Relaxed structures: BaAl2O4

One point defect at a time was put into BaAl2O4: Al vacancy; Ba vacancy. The perfect cell has 42 atoms. Its lattice was held, and the atoms relaxed.

A neutral Al vacancy in BaAl2O4 (Ama2), 42-atom cell, spin-polarized, relaxed in r2SCAN (VASP):
41
Lattice="8.8071 0 0 0 -4.5615 7.7565 0 -4.5615 -7.7565" pbc="T T T"
O 0.043 -4.789 -6.168
O 4.421 -4.631 -5.957
O 2.112 -3.191 -5.324
Al 3.883 -3.132 -5.233
O 4.36 -6.278 -3.552
O 0.065 -6.096 -3.565
O 4.3 -2.99 -3.544
O 1.032 -2.176 -3.212
O 6.758 -1.984 -3.085
Ba 6.44 -4.649 -2.679
Ba 2.147 -4.463 -2.747
Al 5.052 -1.661 -2.683
Al 0.457 -7.537 -2.629
O 4.8 -1.789 -0.956
O 4.304 -7.527 -0.946
O 0.15 -7.317 -0.919
O 8.711 -4.4 -0.936
O 8.555 -1.511 -0.895
O 4.254 -4.618 -0.787
O 2.185 -2.773 -0.294
O 6.56 -6.076 -0.153
Al 8.299 -5.913 -0.166
Al 4.799 -6.103 -0.062
Al 3.903 -3.039 -0.091
Al 0.457 -2.94 -0.118
Ba 2.117 -9.044 -0.002
Ba 6.54 -9.017 -0.003
O 0.014 -5.748 1.538
O 4.41 -6.276 1.638
O 0.047 -3.039 1.599
O 4.294 -3.011 1.622
Ba 6.502 -4.565 2.508
Al 8.335 -1.655 2.54
Al 4.833 -1.617 2.52
O 6.593 -1.617 2.537
Ba 2.161 -4.898 2.737
O 4.623 -4.628 4.484
O 8.33 -4.307 4.518
O 2.163 -3.35 5.001
Al 8.347 -5.953 5.106
Al 3.903 -3.148 5.114

A neutral Al vacancy in BaAl2O4 (Ama2), 42-atom cell, spin-polarized, relaxed in PBEsol (VASP):
41
Lattice="8.7624 0 0 0 -4.5517 7.746 0 -4.5517 -7.746" pbc="T T T"
O 0.134 -4.766 -6.147
O 4.326 -4.647 -5.985
O 2.024 -3.18 -5.28
Al 3.835 -3.155 -5.215
O 4.354 -6.27 -3.54
O 0.041 -6.063 -3.522
O 4.261 -3.03 -3.525
O 1.076 -2.168 -3.235
O 6.74 -2.035 -3.164
Ba 6.403 -4.663 -2.651
Ba 2.116 -4.452 -2.711
Al 5.049 -1.682 -2.694
Al 0.429 -7.517 -2.598
O 8.668 -4.376 -0.979
O 4.867 -1.813 -0.951
O 4.308 -7.558 -0.93
O 0.124 -7.305 -0.878
O 8.495 -1.495 -0.924
O 4.198 -4.634 -0.815
O 2.193 -2.719 -0.34
Al 4.752 -6.106 -0.051
O 6.516 -6.039 -0.095
Al 8.268 -5.863 -0.115
Al 3.908 -3.039 -0.104
Al 0.461 -2.919 -0.142
Ba 2.085 -9.036 -0.038
Ba 6.567 -8.999 0.036
O 4.307 -6.266 1.648
O 0.005 -5.587 1.561
O 0.097 -3.01 1.601
O 4.283 -3.044 1.621
Ba 6.475 -4.56 2.501
Al 4.8 -1.623 2.505
O 6.568 -1.558 2.495
Al 8.322 -1.601 2.543
Ba 2.116 -4.875 2.759
O 4.601 -4.642 4.455
O 8.264 -4.295 4.498
O 2.143 -3.352 5.02
Al 8.318 -5.965 5.051
Al 3.895 -3.161 5.112

A neutral Ba vacancy in BaAl2O4 (Ama2), 42-atom cell, spin-polarized, relaxed in r2SCAN (VASP):
41
Lattice="8.8071 0 0 0 -4.5615 7.7565 0 -4.5615 -7.7565" pbc="T T T"
O 0.165 -4.535 -5.917
O 4.239 -4.535 -5.917
Al 4.87 -5.999 -5.19
Al 8.34 -5.999 -5.19
O 6.605 -5.697 -5.158
O 0.306 -2.86 -3.561
O 4.097 -2.86 -3.561
O 0.042 -6.186 -3.529
O 4.362 -6.186 -3.529
Ba 6.605 -4.575 -2.656
O 6.605 -1.93 -2.749
Al 4.888 -1.602 -2.642
Al 8.323 -1.602 -2.642
Ba 2.202 -4.568 -2.535
O 0.219 -7.468 -0.972
O 4.184 -7.468 -0.972
O 4.483 -1.656 -0.939
O 8.728 -1.656 -0.939
O -0.001 -4.556 -0.745
O 4.404 -4.556 -0.745
O 6.605 -6.274 -0.56
Al 4.909 -6.11 -0.137
Al 8.302 -6.11 -0.137
O 2.202 -2.922 -0.092
Ba 2.202 -0.074 -0.116
Al 0.461 -3.045 0.025
Al 3.943 -3.045 0.025
O 4.829 -6.314 1.59
O 8.382 -6.314 1.59
O 4.631 -2.854 1.603
O 8.58 -2.854 1.603
O 2.202 -7.387 2.009
Al 0.509 -7.483 2.461
Al 3.894 -7.483 2.461
Ba 6.605 -4.514 2.549
O 4.758 -4.527 4.524
O 8.453 -4.527 4.524
O 2.202 -3.33 5.061
Al 0.468 -3.105 5.051
Al 3.936 -3.105 5.051
Ba 6.605 -4.568 7.678

A neutral Ba vacancy in BaAl2O4 (Ama2), 42-atom cell, spin-polarized, relaxed in PBEsol (VASP):
41
Lattice="8.7624 0 0 0 -4.5517 7.746 0 -4.5517 -7.746" pbc="T T T"
O 0.155 -4.523 -5.932
O 4.226 -4.523 -5.932
Al 4.83 -5.987 -5.175
Al 8.313 -5.987 -5.175
O 6.572 -5.692 -5.133
O 0.061 -6.154 -3.503
O 4.32 -6.154 -3.503
O 0.359 -2.858 -3.548
O 4.023 -2.858 -3.548
O 6.572 -1.999 -2.817
Ba 6.572 -4.594 -2.654
Al 4.866 -1.608 -2.65
Al 8.277 -1.608 -2.65
Ba 2.191 -4.553 -2.523
O 0.206 -7.482 -0.946
O 4.175 -7.482 -0.946
O 4.512 -1.635 -0.925
O 8.631 -1.635 -0.925
O 0.018 -4.545 -0.764
O 4.363 -4.545 -0.764
O 6.572 -6.249 -0.584
Al 4.877 -6.094 -0.13
Al 8.267 -6.094 -0.13
O 2.191 -2.865 -0.116
Al 0.449 -3.025 0.021
Al 3.933 -3.025 0.021
O 4.835 -6.283 1.606
O 8.309 -6.283 1.606
O 4.598 -2.872 1.621
O 8.546 -2.872 1.621
O 2.191 -7.343 1.933
Al 0.52 -7.458 2.448
Al 3.861 -7.458 2.448
Ba 6.572 -4.503 2.551
O 4.775 -4.512 4.508
O 8.368 -4.512 4.508
O 2.191 -3.374 5.072
Al 0.465 -3.109 5.055
Al 3.916 -3.109 5.055
Ba 2.191 -4.6 7.635
Ba 6.572 -4.527 7.701
